Relaxed structures: SiGe

Biaxial strain was applied to SiGe in the (001) plane. Positive strain is tensile. Indices refer to the conventional cell of the ordered crystal (P21/m). On the cubic axes of the simpler crystal in which Si and Ge aren't told apart, (001) is of the type {110}. The atoms and the rest of the lattice relaxed, so that the only stress is the imposed one.

SiGe (P21/m), relaxed in PBE (GPAW):
{"group": "P2_1/m", "cell": {"a": 5.599, "b": 3.973, "c": 7.944, "beta": 90.07}, "sites": [["Ge", "2e", 0.1306, 0.25, 0.4981], ["Ge", "2e", 0.3813, 0.25, 0.7572], ["Si", "2e", 0.1194, 0.25, 0.0021], ["Si", "2e", 0.3687, 0.25, 0.2433]]}

SiGe (P21/m), relaxed in PBEsol (VASP):
{"group": "P2_1/m", "cell": {"a": 5.546, "b": 3.937, "c": 7.871, "beta": 90.07}, "sites": [["Ge", "2e", 0.1305, 0.25, 0.4982], ["Ge", "2e", 0.3811, 0.25, 0.757], ["Si", "2e", 0.1195, 0.25, 0.0021], ["Si", "2e", 0.3691, 0.25, 0.2437]]}

SiGe (P21/m), -2.4% biaxial strain in the (001) plane, relaxed in PBE (GPAW):
{"group": "P2_1/m", "cell": {"a": 5.465, "b": 3.878, "c": 8.043, "beta": 90.08}, "sites": [["Ge", "2e", 0.1334, 0.25, 0.4981], ["Ge", "2e", 0.3783, 0.25, 0.757], ["Si", "2e", 0.1217, 0.25, 0.0023], ["Si", "2e", 0.3664, 0.25, 0.2437]]}

SiGe (P21/m), -2.4% biaxial strain in the (001) plane, relaxed in PBEsol (VASP):
{"group": "P2_1/m", "cell": {"a": 5.413, "b": 3.843, "c": 7.989, "beta": 90.08}, "sites": [["Ge", "2e", 0.1342, 0.25, 0.4982], ["Ge", "2e", 0.3774, 0.25, 0.7568], ["Si", "2e", 0.1223, 0.25, 0.0022], ["Si", "2e", 0.3662, 0.25, 0.2441]]}

SiGe (P21/m), -1.2% biaxial strain in the (001) plane, relaxed in PBE (GPAW):
{"group": "P2_1/m", "cell": {"a": 5.532, "b": 3.925, "c": 7.99, "beta": 90.07}, "sites": [["Ge", "2e", 0.1319, 0.25, 0.4981], ["Ge", "2e", 0.3799, 0.25, 0.7571], ["Si", "2e", 0.1204, 0.25, 0.0022], ["Si", "2e", 0.3677, 0.25, 0.2435]]}

SiGe (P21/m), -1.2% biaxial strain in the (001) plane, relaxed in PBEsol (VASP):
{"group": "P2_1/m", "cell": {"a": 5.479, "b": 3.89, "c": 7.921, "beta": 90.07}, "sites": [["Ge", "2e", 0.132, 0.25, 0.4983], ["Ge", "2e", 0.3796, 0.25, 0.757], ["Si", "2e", 0.1207, 0.25, 0.0022], ["Si", "2e", 0.3679, 0.25, 0.2439]]}

SiGe (P21/m), +1.2% biaxial strain in the (001) plane, relaxed in PBE (GPAW):
{"group": "P2_1/m", "cell": {"a": 5.666, "b": 4.021, "c": 7.905, "beta": 90.07}, "sites": [["Ge", "2e", 0.1295, 0.25, 0.4981], ["Ge", "2e", 0.3825, 0.25, 0.7572], ["Si", "2e", 0.1185, 0.25, 0.0021], ["Si", "2e", 0.3695, 0.25, 0.2431]]}

SiGe (P21/m), +1.2% biaxial strain in the (001) plane, relaxed in PBEsol (VASP):
{"group": "P2_1/m", "cell": {"a": 5.612, "b": 3.984, "c": 7.827, "beta": 90.07}, "sites": [["Ge", "2e", 0.1293, 0.25, 0.4982], ["Ge", "2e", 0.3824, 0.25, 0.7571], ["Si", "2e", 0.1185, 0.25, 0.002], ["Si", "2e", 0.37, 0.25, 0.2435]]}

SiGe (P21/m), +2.4% biaxial strain in the (001) plane, relaxed in PBE (GPAW):
{"group": "P2_1/m", "cell": {"a": 5.733, "b": 4.069, "c": 7.871, "beta": 90.07}, "sites": [["Ge", "2e", 0.1286, 0.25, 0.4981], ["Ge", "2e", 0.3835, 0.25, 0.7573], ["Si", "2e", 0.1178, 0.25, 0.002], ["Si", "2e", 0.37, 0.25, 0.243]]}

SiGe (P21/m), +2.4% biaxial strain in the (001) plane, relaxed in PBEsol (VASP):
{"group": "P2_1/m", "cell": {"a": 5.679, "b": 4.032, "c": 7.789, "beta": 90.06}, "sites": [["Ge", "2e", 0.1283, 0.25, 0.4982], ["Ge", "2e", 0.3835, 0.25, 0.7572], ["Si", "2e", 0.1177, 0.25, 0.0019], ["Si", "2e", 0.3707, 0.25, 0.2433]]}

SiGe (P21/m), +2.4% biaxial strain in the (001) plane, relaxed in r2SCAN (GPAW):
{"group": "P2_1/m", "cell": {"a": 5.682, "b": 4.029, "c": 7.793, "beta": 90.06}, "sites": [["Ge", "2e", 0.1277, 0.25, 0.4983], ["Ge", "2e", 0.3824, 0.25, 0.7561], ["Si", "2e", 0.1187, 0.25, 0.0017], ["Si", "2e", 0.3712, 0.25, 0.2442]]}

SiGe (P21/m), +2.4% biaxial strain in the (001) plane, other dimensions held, relaxed in PBE (GPAW):
{"group": "P2_1/m", "cell": {"a": 5.733, "b": 4.069, "c": 7.945, "beta": 90.07}, "sites": [["Ge", "2e", 0.1291, 0.25, 0.498], ["Ge", "2e", 0.383, 0.25, 0.7573], ["Si", "2e", 0.1183, 0.25, 0.002], ["Si", "2e", 0.3695, 0.25, 0.243]]}

SiGe (P21/m), +2.4% biaxial strain in the (001) plane, other dimensions held, relaxed in PBEsol (VASP):
{"group": "P2_1/m", "cell": {"a": 5.679, "b": 4.032, "c": 7.871, "beta": 90.07}, "sites": [["Ge", "2e", 0.1289, 0.25, 0.4982], ["Ge", "2e", 0.3828, 0.25, 0.7571], ["Si", "2e", 0.1184, 0.25, 0.002], ["Si", "2e", 0.37, 0.25, 0.2433]]}
